Relaxed structures from a DFT study of Na on In's site in InSb (F-43m)

They can include metastable forms and reference structures, such as a clean host or a free molecule. Learned potentials proposed many of the starting structures, and made any amorphous part.

A periodic cell (In26NaSb27, charge -2), relaxed in r2SCAN+rVV10 with forces of up to 0.12 eV/Å left:
54
Lattice="9.7811 0 -9.7811 0 9.7811 -9.7811 9.7811 9.7811 0" pbc="T T T"
In 16.282 16.291 -19.28
Sb 10.958 11.081 -18.407
Sb 14.552 14.535 -17.947
Sb 18.042 18.076 -17.914
In 12.831 9.915 -16.534
In 9.734 6.559 -16.272
In 16.282 13.039 -16.281
In 13.035 16.256 -16.299
In 6.546 9.744 -16.247
Sb 14.581 11.36 -14.769
Sb 11.382 14.54 -14.786
Sb 11.443 8.196 -14.69
Sb 14.67 17.886 -14.663
Sb 8.155 11.463 -14.647
Sb 17.946 14.639 -14.648
In 13.068 13.047 -13.073
In 10.054 16.301 -13.051
In 9.794 3.284 -12.951
In 6.551 6.512 -13.02
In 13.128 6.665 -12.999
In 3.31 9.749 -13.005
In 9.81 9.815 -13.047
In 16.37 10.108 -12.981
In 6.597 13.156 -12.981
Sb 11.482 4.97 -11.411
Sb 8.18 8.175 -11.404
Sb 11.447 11.432 -11.387
Sb 4.934 11.466 -11.416
Sb 14.709 14.635 -11.406
Sb 14.815 8.232 -11.341
Sb 8.222 14.797 -11.337
Sb 11.426 18.085 -11.285
Sb 18.226 11.378 -11.133
In 12.858 3.09 -9.771
In 6.624 3.272 -9.78
In 9.819 6.549 -9.758
In 3.304 6.561 -9.839
In 6.541 9.814 -9.77
In 13.119 9.836 -9.732
In 9.831 13.09 -9.743
Sb 8.164 4.968 -8.099
Sb 4.895 8.198 -8.136
Sb 11.447 8.196 -8.121
Sb 8.191 11.433 -8.123
Sb 14.74 11.472 -8.087
Sb 11.453 14.749 -8.122
In 9.805 3.088 -6.722
In 3.311 3.346 -6.483
In 6.583 6.664 -6.451
In 9.843 9.842 -6.444
Sb 4.949 4.988 -4.848
Sb 8.228 8.236 -4.756
Sb 11.489 11.478 -4.827
Na 8.398 8.345 -1.37

A periodic cell (In26NaSb27), relaxed in r2SCAN+rVV10:
54
Lattice="9.7811 0 -9.7811 0 9.7811 -9.7811 9.7811 9.7811 0" pbc="T T T"
In 16.246 16.358 -19.423
Sb 11.046 11.022 -18.345
Sb 14.573 14.59 -17.95
Sb 17.791 17.98 -17.714
In 12.884 9.941 -16.456
In 9.801 12.828 -16.528
In 16.247 13.059 -16.269
In 9.718 6.575 -16.221
Sb 11.383 14.476 -14.841
Sb 11.425 8.21 -14.679
Sb 14.635 11.342 -14.703
Sb 8.128 11.473 -14.636
Sb 17.899 14.649 -14.628
Sb 14.578 17.882 -14.593
In 13.075 13.055 -13.074
In 6.526 6.532 -12.985
In 13.075 6.641 -13.015
In 9.782 9.822 -13.048
In 9.725 3.301 -12.938
In 16.393 9.984 -12.937
Sb 11.9 17.634 -11.849
Sb 11.453 4.936 -11.411
Sb 8.167 8.181 -11.4
Sb 14.73 8.23 -11.378
Sb 11.414 11.453 -11.41
Sb 14.776 14.548 -11.386
Sb 8.204 14.822 -11.353
Sb 4.954 11.529 -11.346
Sb 18.187 11.304 -11.196
Na 9.5 18.468 -10.398
In 6.656 3.192 -9.758
In 3.422 6.495 -9.773
In 9.791 6.53 -9.778
In 6.543 9.808 -9.764
In 13.053 9.834 -9.769
In 9.795 13.098 -9.778
In 12.847 3.145 -9.702
Sb 11.408 8.186 -8.152
Sb 11.379 14.793 -8.166
Sb 8.165 4.918 -8.112
Sb 4.904 8.21 -8.116
Sb 8.155 11.469 -8.135
Sb 14.653 11.473 -8.116
In 3.245 3.393 -6.539
In 12.997 6.499 -6.54
In 6.553 6.6 -6.482
In 9.789 9.821 -6.513
In 6.401 0.087 -6.384
Sb 4.894 4.969 -4.871
Sb 11.365 11.541 -4.92
Sb 8.172 8.225 -4.836
In 9.865 6.451 -3.437
In 3.312 0.28 -3.288
In 6.569 3.415 -3.213

A periodic cell (In26NaSb27, net moment 2 μB), relaxed in r2SCAN+rVV10:
54
Lattice="9.7811 0 -9.7811 0 9.7811 -9.7811 9.7811 9.7811 0" pbc="T T T"
In 12.92 12.996 -19.48
In 16.273 16.371 -19.425
Sb 11.147 11.214 -18.193
Sb 14.61 14.631 -17.92
Sb 17.951 18.022 -17.915
In 12.902 9.951 -16.383
In 16.262 13.058 -16.265
In 9.67 6.586 -16.242
Sb 11.359 14.576 -14.762
Sb 11.399 8.194 -14.683
Sb 14.624 11.396 -14.662
Sb 14.729 17.938 -14.733
Sb 8.127 11.473 -14.646
Sb 17.898 14.651 -14.617
In 9.769 9.821 -13.051
In 6.504 6.536 -13.012
In 13.036 6.626 -13.006
In 13.029 13.073 -13.044
In 9.723 3.276 -12.944
In 16.348 9.967 -12.931
Sb 11.928 17.419 -11.897
Sb 11.426 4.92 -11.401
Sb 8.153 8.164 -11.405
Sb 14.709 8.2 -11.379
Sb 11.403 11.429 -11.395
Sb 4.881 11.454 -11.356
Sb 14.705 14.618 -11.37
Sb 8.118 14.728 -11.331
Sb 18.102 11.336 -11.213
Na 10.005 18.865 -10.26
In 6.605 3.231 -9.77
In 9.781 6.537 -9.768
In 6.533 9.802 -9.775
In 13.058 9.822 -9.76
In 9.783 13.068 -9.766
In 3.355 6.46 -9.635
Sb 8.128 4.939 -8.112
Sb 4.88 8.235 -8.091
Sb 11.414 8.166 -8.141
Sb 8.142 11.437 -8.123
Sb 14.649 11.476 -8.12
Sb 11.34 14.714 -8.082
In 9.787 3.159 -6.659
In 6.548 0.064 -6.54
In 3.235 3.323 -6.477
In 13.025 6.518 -6.507
In 6.512 6.589 -6.472
In 9.794 9.803 -6.509
Sb 11.369 11.454 -4.853
Sb 4.867 4.95 -4.847
Sb 8.124 8.239 -4.84
In 9.697 6.431 -3.369
In 3.371 0.093 -3.348
In 6.506 3.334 -3.214

A periodic cell (In26NaSb27, charge -1, net moment 1 μB), relaxed in r2SCAN+rVV10 with forces of up to 0.11 eV/Å left:
54
Lattice="9.7811 0 -9.7811 0 9.7811 -9.7811 9.7811 9.7811 0" pbc="T T T"
In 12.859 12.924 -19.494
In 16.264 16.358 -19.4
Sb 11.046 11.059 -18.345
Sb 14.576 14.598 -17.957
Sb 17.869 17.999 -17.767
In 12.873 9.942 -16.457
In 9.8 12.839 -16.511
In 16.249 13.058 -16.279
In 9.708 6.565 -16.215
Sb 11.376 14.502 -14.827
Sb 11.422 8.21 -14.681
Sb 14.63 11.354 -14.71
Sb 14.626 17.913 -14.65
Sb 8.131 11.473 -14.641
Sb 17.892 14.654 -14.628
In 9.862 16.235 -13.183
In 13.062 13.05 -13.074
In 6.505 6.534 -13
In 13.074 6.644 -13.01
In 9.776 9.814 -13.044
In 9.73 3.303 -12.95
In 16.385 9.981 -12.946
Sb 11.849 17.654 -11.768
Sb 11.453 4.943 -11.414
Sb 8.159 8.17 -11.401
Sb 14.744 8.226 -11.373
Sb 11.416 11.444 -11.406
Sb 4.938 11.514 -11.365
Sb 14.747 14.573 -11.388
Sb 8.194 14.812 -11.347
Sb 18.162 11.345 -11.212
Na 9.475 18.518 -10.431
In 6.625 3.205 -9.768
In 9.79 6.524 -9.773
In 6.539 9.809 -9.773
In 13.06 9.823 -9.764
In 9.801 13.092 -9.774
In 3.402 6.479 -9.741
Sb 8.155 4.919 -8.116
Sb 4.898 8.219 -8.116
Sb 11.412 8.181 -8.148
Sb 8.156 11.464 -8.136
Sb 14.661 11.47 -8.114
Sb 11.381 14.771 -8.135
In 3.251 3.368 -6.517
In 13.011 6.495 -6.53
In 6.55 6.602 -6.484
In 9.797 9.82 -6.507
In 6.451 0.055 -6.428
Sb 4.896 4.974 -4.867
Sb 11.381 11.519 -4.894
Sb 8.175 8.225 -4.832
In 3.339 0.197 -3.31
In 6.566 3.401 -3.212

A periodic cell (In26NaSb27), relaxed in r2SCAN+rVV10:
54
Lattice="9.7811 0 -9.7811 0 9.7811 -9.7811 9.7811 9.7811 0" pbc="T T T"
Sb 11.033 11.07 -18.212
Sb 14.491 14.397 -18
Sb 17.151 17.616 -17.161
In 12.913 9.914 -16.427
In 9.872 12.965 -16.444
In 16.252 13.001 -16.278
In 9.663 6.477 -16.045
Sb 14.948 17.713 -14.973
Sb 11.402 8.209 -14.666
Sb 14.636 11.33 -14.674
Sb 11.38 14.615 -14.702
Sb 8.238 11.604 -14.521
Sb 17.978 14.393 -14.518
In 13.053 13.029 -13.077
In 13.015 6.563 -13.022
In 9.768 9.77 -12.992
In 16.378 16.183 -13.019
In 16.394 9.932 -12.939
Sb 11.643 18.1 -11.632
Sb 4.968 11.44 -11.468
Sb 11.405 4.854 -11.42
Sb 8.146 8.112 -11.399
Sb 14.654 8.213 -11.413
Sb 11.378 11.472 -11.395
Sb 14.682 14.617 -11.415
Sb 8.206 14.912 -11.288
Sb 18.163 11.104 -11.063
In 3.295 6.626 -9.904
In 16.419 12.999 -9.876
In 9.755 6.449 -9.766
In 6.523 9.775 -9.786
In 12.982 9.775 -9.781
In 16.036 6.475 -9.676
In 9.745 13.094 -9.749
Na 9.442 18.337 -9.557
Sb 14.502 11.619 -8.26
Sb 11.385 8.117 -8.164
Sb 11.279 14.915 -8.214
Sb 8.111 4.878 -8.111
Sb 4.861 8.196 -8.149
Sb 8.146 11.414 -8.149
In 3.136 3.497 -6.567
In 12.995 6.396 -6.61
In 6.465 0.583 -6.489
In 6.517 6.604 -6.511
In 9.784 9.774 -6.523
Sb 11.469 11.431 -4.967
Sb 4.877 4.967 -4.888
Sb 8.144 8.203 -4.856
In 3.529 0.062 -3.52
In 9.906 6.635 -3.291
In 6.565 3.495 -3.151
In 9.815 12.776 -3.057
In 3.035 2.986 -0.05

A periodic cell (In26NaSb27), relaxed in r2SCAN+rVV10:
54
Lattice="9.7811 0 -9.7811 0 9.7811 -9.7811 9.7811 9.7811 0" pbc="T T T"
Sb 11.132 11.176 -18.246
Sb 14.584 14.622 -17.937
Sb 17.692 17.962 -17.721
In 12.914 9.96 -16.42
In 16.249 13.068 -16.273
In 9.66 6.585 -16.227
Sb 11.369 14.529 -14.8
Sb 11.392 8.224 -14.71
Sb 14.655 11.361 -14.677
Sb 8.122 11.479 -14.641
Sb 17.91 14.617 -14.602
Sb 14.569 17.885 -14.583
In 13.03 6.633 -13.057
In 13.067 13.069 -13.074
In 6.529 6.522 -12.992
In 9.776 9.833 -13.047
In 9.696 3.209 -12.901
In 16.399 9.957 -12.935
Sb 11.908 17.643 -11.921
Sb 11.415 4.927 -11.448
Sb 8.158 8.186 -11.407
Sb 14.684 8.22 -11.418
Sb 4.947 11.55 -11.358
Sb 11.411 11.462 -11.413
Sb 14.805 14.521 -11.384
Sb 8.184 14.824 -11.362
Sb 18.24 11.142 -11.148
Na 9.984 18.54 -9.91
In 6.699 3.113 -9.796
In 3.434 6.501 -9.826
In 9.78 6.524 -9.791
In 6.534 9.823 -9.779
In 13.044 9.826 -9.778
In 9.79 13.11 -9.788
In 12.884 3.224 -9.727
In 16.211 6.581 -9.696
Sb 11.396 8.181 -8.167
Sb 11.354 14.844 -8.2
Sb 8.132 4.912 -8.149
Sb 4.878 8.232 -8.142
Sb 8.146 11.481 -8.148
Sb 14.627 11.489 -8.134
In 9.781 3.131 -6.694
In 3.219 3.435 -6.575
In 12.982 6.514 -6.536
In 6.52 6.598 -6.527
In 9.774 9.815 -6.536
In 6.367 0.119 -6.384
Sb 11.35 11.554 -4.962
Sb 4.88 4.974 -4.89
Sb 8.135 8.224 -4.882
In 9.809 6.497 -3.42
In 3.304 0.325 -3.317
In 6.564 3.419 -3.232

A periodic cell (In26NaSb27, charge -1, net moment 1 μB), relaxed in r2SCAN+rVV10:
54
Lattice="9.7811 0 -9.7811 0 9.7811 -9.7811 9.7811 9.7811 0" pbc="T T T"
In 12.866 12.881 -19.521
In 16.248 16.298 -19.443
Sb 11.046 11.082 -18.305
Sb 14.562 14.553 -17.977
Sb 17.781 17.854 -17.683
In 12.873 9.909 -16.475
In 9.825 12.88 -16.486
In 16.249 13.031 -16.297
In 9.76 6.506 -16.207
Sb 11.374 14.55 -14.796
Sb 11.436 8.185 -14.678
Sb 14.611 11.337 -14.735
Sb 14.652 17.9 -14.698
Sb 8.164 11.468 -14.638
Sb 17.907 14.612 -14.642
In 13.048 13.031 -13.098
In 9.9 16.287 -13.113
In 9.751 3.273 -12.975
In 6.521 6.524 -13.043
In 13.086 6.604 -13.013
In 9.783 9.785 -13.043
In 16.366 9.967 -12.975
Sb 11.686 17.825 -11.592
Sb 11.453 4.912 -11.419
Sb 8.158 8.144 -11.41
Sb 14.743 8.207 -11.383
Sb 11.419 11.427 -11.412
Sb 4.933 11.468 -11.396
Sb 14.707 14.607 -11.439
Sb 8.207 14.782 -11.359
Sb 18.081 11.398 -11.259
In 6.582 3.267 -9.805
In 3.365 6.5 -9.798
In 9.787 6.5 -9.778
In 6.532 9.784 -9.78
In 13.06 9.8 -9.77
In 9.801 13.069 -9.768
Sb 11.408 8.163 -8.155
Sb 11.413 14.739 -8.151
Sb 8.144 4.911 -8.115
Sb 4.891 8.187 -8.13
Sb 8.157 11.429 -8.144
Sb 14.669 11.467 -8.149
In 13.02 6.478 -6.553
In 3.264 3.333 -6.517
In 6.552 6.601 -6.478
In 9.798 9.802 -6.5
In 6.468 0.094 -6.441
Sb 4.911 4.942 -4.871
Sb 11.412 11.473 -4.887
Sb 8.18 8.209 -4.82
In 3.35 0.1 -3.319
In 6.576 3.37 -3.208
Na 9.389 8.965 -0.429

A periodic cell (In26NaSb27, charge -1, net moment 1 μB), relaxed in r2SCAN+rVV10:
54
Lattice="9.7811 0 -9.7811 0 9.7811 -9.7811 9.7811 9.7811 0" pbc="T T T"
Sb 11.154 11.23 -18.159
Sb 14.573 14.564 -17.955
Sb 17.553 17.637 -17.561
In 12.947 9.944 -16.401
In 9.846 12.996 -16.408
In 16.281 13.059 -16.276
In 9.778 6.477 -16.177
Sb 11.422 8.214 -14.686
Sb 14.677 11.37 -14.669
Sb 11.417 14.622 -14.73
Sb 14.688 17.923 -14.687
Sb 8.183 11.49 -14.645
Sb 17.957 14.57 -14.572
In 13.08 13.058 -13.064
In 9.881 16.327 -13.088
In 6.549 6.523 -13.04
In 13.043 6.587 -13.036
In 9.781 9.804 -13.027
In 9.757 3.165 -12.9
In 16.413 9.943 -12.939
Sb 11.554 17.918 -11.524
Sb 11.423 4.913 -11.417
Sb 8.156 8.168 -11.396
Sb 14.691 8.215 -11.42
Sb 4.902 11.46 -11.413
Sb 11.42 11.453 -11.408
Sb 14.749 14.623 -11.411
Sb 8.19 14.755 -11.402
Sb 18.161 11.239 -11.149
In 3.342 6.544 -9.855
In 6.647 3.225 -9.829
In 12.905 3.157 -9.754
In 9.783 6.518 -9.765
In 16.179 6.465 -9.783
In 6.513 9.809 -9.776
In 13.045 9.807 -9.768
In 9.78 13.08 -9.766
Na 9.629 18.791 -9.606
Sb 14.657 11.498 -8.177
Sb 11.41 14.763 -8.182
Sb 8.136 4.925 -8.114
Sb 4.864 8.206 -8.14
Sb 11.409 8.173 -8.145
Sb 8.152 11.437 -8.139
In 6.468 0.156 -6.46
In 3.244 3.352 -6.531
In 13.045 6.514 -6.54
In 6.53 6.619 -6.502
In 9.792 9.811 -6.495
Sb 4.898 4.953 -4.888
Sb 11.427 11.464 -4.888
Sb 8.168 8.202 -4.839
In 3.318 0.052 -3.306
In 6.539 3.347 -3.235

A periodic cell (In63NaSb64), relaxed in r2SCAN+rVV10:
128
Lattice="-13.0415 0 13.0415 0 13.0415 13.0415 -13.0415 13.0415 0" pbc="T T T"
In -6.527 9.77 3.242
In -3.276 0.021 3.26
Sb -4.887 4.875 4.879
Sb -8.15 8.134 4.882
Sb -11.4 11.395 4.851
Sb -14.656 14.672 4.867
In -6.518 6.51 6.511
In -0.002 6.462 6.459
In -9.792 9.773 6.502
In -3.245 9.779 6.536
In -13.039 13.015 6.482
In -6.538 13.007 6.496
In -16.29 16.294 6.506
Sb -8.149 4.873 8.143
Sb -11.411 8.126 8.138
Sb -4.888 8.133 8.146
Sb -14.668 11.395 8.136
Sb -8.154 11.378 8.147
Sb -11.418 14.648 8.129
Sb -17.928 14.656 8.134
Sb -14.674 17.921 8.142
In -9.745 0.032 9.735
In -9.789 6.5 9.779
In -13.045 9.757 9.767
In -6.502 9.779 9.787
In -16.299 13.028 9.767
In -9.781 13.03 9.764
In -19.56 16.289 9.774
In -13.038 16.29 9.763
In -6.522 16.277 9.755
In -16.285 19.568 9.784
Sb -11.407 4.839 11.394
Sb -14.669 8.121 11.403
Sb -8.151 8.133 11.396
Sb -17.928 11.395 11.401
Sb -11.414 11.393 11.395
Sb -4.854 11.402 11.394
Sb -8.148 14.649 11.402
Sb -21.199 14.677 11.418
Sb -14.672 14.66 11.4
Sb -17.922 17.916 11.394
Sb -11.413 17.921 11.401
Sb -14.668 21.206 11.409
Na -13.069 25.688 12.887
In -13.043 6.469 13.024
In -6.556 6.465 13.02
In -16.302 9.756 13.029
In -9.786 9.762 13.028
In -19.581 13.015 13.028
In -13.044 13.026 13.029
In -6.497 13.019 13.022
In -16.309 16.285 13.037
In -9.777 16.291 13.027
In -6.495 19.517 13.028
In -13.041 19.568 13.031
In -22.898 16.233 13.102
In -16.333 22.798 13.086
Sb -24.583 14.524 14.529
Sb -11.421 8.123 14.65
Sb -4.88 14.675 14.638
Sb -21.218 17.885 14.649
Sb -14.675 4.844 14.664
Sb -17.933 8.126 14.663
Sb -21.211 11.405 14.678
Sb -14.676 11.393 14.661
Sb -8.155 11.401 14.65
Sb -17.941 14.644 14.659
Sb -11.415 14.66 14.659
Sb -14.672 17.92 14.659
Sb -8.152 17.918 14.664
Sb -17.983 21.123 14.656
Sb -11.416 21.196 14.664
Sb -14.775 24.362 14.775
In -22.887 13.116 16.232
In -26.016 16.229 16.214
In -16.29 6.503 16.286
In -9.785 6.498 16.277
In -13.042 9.761 16.288
In -6.526 9.769 16.276
In -16.308 13.025 16.299
In -9.78 13.033 16.288
In -19.586 16.274 16.29
In -13.048 16.289 16.297
In -6.512 16.291 16.281
In -16.317 19.543 16.292
In -9.787 19.562 16.282
In -13.086 22.798 16.323
Sb -14.676 8.138 17.924
Sb -17.928 11.376 17.924
Sb -11.416 11.4 17.915
Sb -21.202 14.625 17.915
Sb -14.671 14.649 17.93
Sb -8.15 14.662 17.918
Sb -24.455 17.882 17.881
Sb -17.946 17.899 17.916
Sb -11.402 17.915 17.915
Sb -21.198 21.171 17.908
Sb -17.942 24.427 17.918
Sb -14.68 21.13 17.952
In -9.786 9.768 19.538
In -6.512 13.04 19.537
In -22.825 16.278 19.532
In -19.57 19.546 19.545
In -16.298 22.813 19.543
In -13.042 13.019 19.571
In -16.318 16.281 19.557
In -9.787 16.288 19.558
In -13.038 19.524 19.562
Sb -24.451 21.116 21.115
Sb -14.679 11.412 21.215
Sb -17.957 14.63 21.159
Sb -11.432 14.678 21.192
Sb -21.2 17.902 21.171
Sb -14.68 17.908 21.176
Sb -17.937 21.179 21.17
Sb -21.174 24.431 21.152
In -16.274 13.132 22.846
In -13.121 16.274 22.85
In -22.822 19.548 22.802
In -16.305 19.551 22.799
In -26.047 22.776 22.758
In -19.56 22.816 22.809
Sb -24.256 24.274 24.263
Sb -17.929 17.906 24.42
Sb -21.143 21.125 24.431
Sb -14.606 14.605 24.515
In -16.269 16.279 26.001
In -22.764 22.774 26.059

A periodic cell (In63NaSb64, charge -2), relaxed in r2SCAN+rVV10:
128
Lattice="-13.0415 0 13.0415 0 13.0415 13.0415 -13.0415 13.0415 0" pbc="T T T"
In -6.498 3.26 3.26
In -9.793 6.555 3.251
Sb -11.417 11.421 4.842
Sb -4.885 4.911 4.9
Sb -8.149 8.174 4.893
Sb -14.681 14.68 4.851
In -9.785 3.261 6.546
In -0.024 6.444 6.454
In -6.512 6.551 6.53
In -9.8 9.816 6.503
In -13.061 13.033 6.474
In -6.581 13.02 6.463
In -16.29 16.298 6.513
In -9.802 16.27 6.477
Sb -11.411 8.159 8.141
Sb -14.679 11.407 8.137
Sb -17.939 14.674 8.144
Sb -11.426 14.652 8.136
Sb -8.142 4.912 8.157
Sb -4.873 8.177 8.17
Sb -8.146 11.402 8.17
Sb -14.686 17.938 8.174
In -9.783 6.54 9.794
In -13.053 9.779 9.777
In -6.454 9.838 9.827
In -16.312 13.034 9.772
In -9.782 13.05 9.784
In -19.57 16.299 9.794
In -13.034 16.296 9.779
In -6.533 16.303 9.782
In -9.766 19.53 9.775
In -16.261 19.627 9.825
Sb -11.391 4.878 11.411
Sb -14.674 8.14 11.411
Sb -8.132 8.18 11.405
Sb -17.945 11.407 11.406
Sb -11.411 11.405 11.413
Sb -21.228 14.682 11.406
Sb -14.677 14.667 11.409
Sb -8.14 14.659 11.429
Sb -17.912 17.939 11.4
Sb -11.42 17.934 11.423
Sb -14.648 21.294 11.443
Sb -4.783 11.439 11.451
Na -1.413 11.597 11.652
In -6.596 6.441 13.021
In -13.048 6.485 13.037
In -16.307 9.779 13.034
In -19.607 13.033 13.026
In -13.042 13.04 13.044
In -9.774 16.306 13.049
In -6.513 19.548 13.038
In -13.04 19.607 13.047
In -9.778 9.779 13.057
In -6.466 13.047 13.059
In -22.996 16.136 13.121
In -16.307 16.297 13.052
In -16.322 22.804 13.309
Sb -24.808 14.33 14.314
Sb -21.275 17.839 14.629
Sb -14.542 24.595 14.624
Sb -14.674 4.876 14.692
Sb -11.418 8.137 14.668
Sb -17.942 8.159 14.673
Sb -21.24 11.42 14.668
Sb -14.672 11.406 14.676
Sb -8.139 11.42 14.673
Sb -17.948 14.653 14.66
Sb -11.408 14.67 14.68
Sb -4.845 14.68 14.692
Sb -14.662 17.934 14.666
Sb -8.15 17.938 14.688
Sb -18.026 21.087 14.705
Sb -11.411 21.24 14.673
In -23.003 13.14 16.122
In -26.004 16.136 16.128
In -16.29 6.539 16.301
In -19.579 9.816 16.284
In -13.028 9.781 16.309
In -9.771 13.044 16.319
In -16.302 13.052 16.306
In -19.61 16.27 16.285
In -13.039 16.307 16.315
In -22.848 19.502 16.283
In -16.313 19.527 16.322
In -19.591 22.8 16.318
In -13.123 22.851 16.281
In -16.284 26.001 16.298
Sb -17.914 11.403 17.939
Sb -21.273 14.614 17.854
Sb -14.657 14.659 17.949
Sb -8.143 14.685 17.944
Sb -24.501 17.839 17.855
Sb -17.962 17.89 17.918
Sb -11.397 17.94 17.935
Sb -21.22 21.144 17.914
Sb -14.677 21.167 17.936
Sb -17.953 24.428 17.942
Sb -14.679 8.179 17.953
Sb -11.414 11.421 17.952
In -22.814 22.801 19.546
In -16.258 9.839 19.631
In -13.03 13.048 19.625
In -16.305 16.303 19.555
In -19.574 19.536 19.556
In -13.048 19.548 19.573
In -16.312 22.798 19.562
In -19.57 26.067 19.567
Sb -18.001 14.684 21.128
Sb -24.429 21.094 21.112
Sb -11.393 14.683 21.242
Sb -21.212 17.891 21.167
Sb -14.668 17.91 21.199
Sb -17.938 21.163 21.19
Sb -21.194 24.431 21.187
Sb -14.639 11.44 21.307
In -16.304 19.539 22.824
In -25.825 22.813 22.818
In -19.566 22.798 22.817
In -16.28 13.302 22.851
In -13.094 16.274 22.883
In -22.837 26.007 22.855
Sb -17.929 17.91 24.46
Sb -21.192 21.169 24.452
Sb -14.482 14.597 24.642
Sb -24.514 24.608 24.601
In -16.244 16.271 26.032
In -22.848 22.856 26.003

A periodic cell (In26NaSb27, charge -2), relaxed in r2SCAN+rVV10 with forces of up to 0.11 eV/Å left:
54
Lattice="9.7811 0 -9.7811 0 9.7811 -9.7811 9.7811 9.7811 0" pbc="T T T"
In 12.939 13.026 -19.447
In 16.261 16.359 -19.39
Sb 11.192 11.206 -18.194
Sb 18.101 18.024 -18.078
Sb 14.594 14.677 -17.853
In 9.818 12.903 -16.429
In 16.424 19.498 -16.401
In 12.939 9.948 -16.345
In 16.269 13.068 -16.239
In 13.005 16.307 -16.173
In 19.424 16.362 -16.241
Sb 11.394 8.199 -14.682
Sb 8.128 11.426 -14.686
Sb 11.29 14.565 -14.726
Sb 14.733 18.035 -14.716
Sb 14.641 11.422 -14.619
Sb 17.874 14.691 -14.573
In 13.027 6.615 -13.003
In 9.762 9.814 -13.03
In 13.036 13.116 -13.007
In 16.196 16.318 -12.979
In 9.691 3.26 -12.92
In 16.369 9.955 -12.907
Sb 12.168 17.142 -12.139
Sb 11.419 4.927 -11.393
Sb 8.134 8.161 -11.395
Sb 14.705 8.197 -11.369
Sb 11.403 11.433 -11.382
Sb 4.874 11.481 -11.346
Sb 14.762 14.56 -11.266
Sb 8.072 14.702 -11.315
Sb 18.236 11.207 -11.176
Na 10.407 18.76 -10.356
In 6.509 9.796 -9.761
In 16.464 12.89 -9.794
In 9.773 6.534 -9.747
In 13.048 9.807 -9.739
In 9.776 13.067 -9.749
In 3.313 6.459 -9.638
Sb 8.142 4.889 -8.121
Sb 4.872 8.212 -8.08
Sb 11.416 8.158 -8.106
Sb 8.132 11.434 -8.107
Sb 14.708 11.421 -8.113
Sb 11.346 14.699 -8.047
In 3.273 3.284 -6.491
In 6.523 6.548 -6.491
In 9.785 9.795 -6.479
Sb 11.366 11.488 -4.851
Sb 4.874 4.939 -4.847
Sb 8.106 8.215 -4.838
In 3.277 0.103 -3.258
In 9.667 6.469 -3.272
In 6.518 3.286 -3.239

A periodic cell (In26NaSb27, charge -2), relaxed in r2SCAN+rVV10 with forces of up to 0.14 eV/Å left:
54
Lattice="9.7811 0 -9.7811 0 9.7811 -9.7811 9.7811 9.7811 0" pbc="T T T"
In 12.91 12.902 -19.516
In 16.294 16.301 -19.436
Sb 11.103 11.171 -18.246
Sb 14.584 14.583 -17.987
Sb 17.876 17.896 -17.786
In 12.887 9.904 -16.46
In 9.836 12.906 -16.438
In 9.753 6.508 -16.258
In 16.256 13.032 -16.305
In 13.024 16.243 -16.314
In 6.5 9.76 -16.246
Sb 11.352 14.59 -14.75
Sb 11.431 8.175 -14.699
Sb 8.15 11.442 -14.671
Sb 14.608 11.353 -14.737
Sb 17.919 14.639 -14.673
Sb 14.648 17.897 -14.687
In 3.313 9.765 -13.055
In 9.778 9.775 -13.058
In 13.039 13.033 -13.09
In 9.766 3.295 -13.026
In 13.082 6.594 -13.017
In 16.337 9.932 -13.005
In 6.567 13.108 -13.005
In 9.912 16.315 -13.037
In 16.299 16.286 -13.045
Sb 11.454 4.907 -11.417
Sb 8.153 8.14 -11.408
Sb 14.748 8.19 -11.38
Sb 4.904 11.445 -11.416
Sb 11.414 11.412 -11.413
Sb 17.97 11.511 -11.372
Sb 14.666 14.644 -11.426
Sb 8.188 14.756 -11.375
Sb 11.55 17.918 -11.447
In 6.531 3.295 -9.801
In 3.3 6.513 -9.808
In 9.785 6.49 -9.774
In 6.505 9.776 -9.783
In 13.065 9.791 -9.768
In 9.79 13.056 -9.772
Sb 8.143 4.901 -8.108
Sb 4.867 8.174 -8.13
Sb 11.412 8.152 -8.149
Sb 8.152 11.411 -8.148
Sb 14.699 11.43 -8.134
Sb 11.421 14.704 -8.141
In 3.266 3.273 -6.516
In 6.547 6.591 -6.479
In 9.794 9.791 -6.495
Sb 4.901 4.924 -4.879
Sb 11.428 11.431 -4.862
Sb 8.181 8.19 -4.812
Na 9.429 9.339 -0.335

A periodic cell (In26NaSb27), relaxed in r2SCAN+rVV10:
54
Lattice="9.7811 0 -9.7811 0 9.7811 -9.7811 9.7811 9.7811 0" pbc="T T T"
In 12.887 12.906 -19.527
Sb 11.129 11.135 -18.206
Sb 14.561 14.541 -17.954
Sb 17.545 17.69 -17.538
In 9.849 12.943 -16.452
In 12.945 9.93 -16.409
In 16.277 13.058 -16.271
In 9.746 6.493 -16.152
Sb 11.413 14.579 -14.767
Sb 11.43 8.201 -14.68
Sb 14.676 11.351 -14.677
Sb 14.715 17.882 -14.705
Sb 8.193 11.494 -14.626
Sb 17.956 14.537 -14.552
In 13.081 13.057 -13.076
In 6.566 6.512 -13.018
In 13.046 6.573 -13.036
In 9.793 9.8 -13.028
In 9.757 3.132 -12.877
In 16.411 9.939 -12.937
Sb 11.704 17.835 -11.689
Sb 11.43 4.885 -11.418
Sb 8.174 8.16 -11.395
Sb 14.689 8.201 -11.423
Sb 4.941 11.473 -11.401
Sb 11.422 11.455 -11.412
Sb 14.775 14.576 -11.411
Sb 8.201 14.786 -11.378
Sb 18.202 11.149 -11.127
In 6.679 3.174 -9.832
In 3.38 6.531 -9.85
In 9.79 6.498 -9.773
In 6.54 9.804 -9.774
In 13.041 9.8 -9.783
In 9.791 13.088 -9.771
In 16.17 6.49 -9.748
Na 9.711 18.588 -9.719
Sb 11.406 8.165 -8.158
Sb 14.633 11.501 -8.186
Sb 11.389 14.797 -8.188
Sb 8.145 4.894 -8.129
Sb 4.886 8.199 -8.144
Sb 8.16 11.449 -8.142
In 3.233 3.386 -6.551
In 13.032 6.51 -6.554
In 6.462 0.217 -6.457
In 6.534 6.593 -6.513
In 9.793 9.808 -6.513
Sb 4.902 4.941 -4.89
Sb 8.157 8.202 -4.865
Sb 11.423 11.475 -4.92
In 3.382 0.143 -3.36
In 9.863 6.53 -3.362
In 6.564 3.379 -3.223
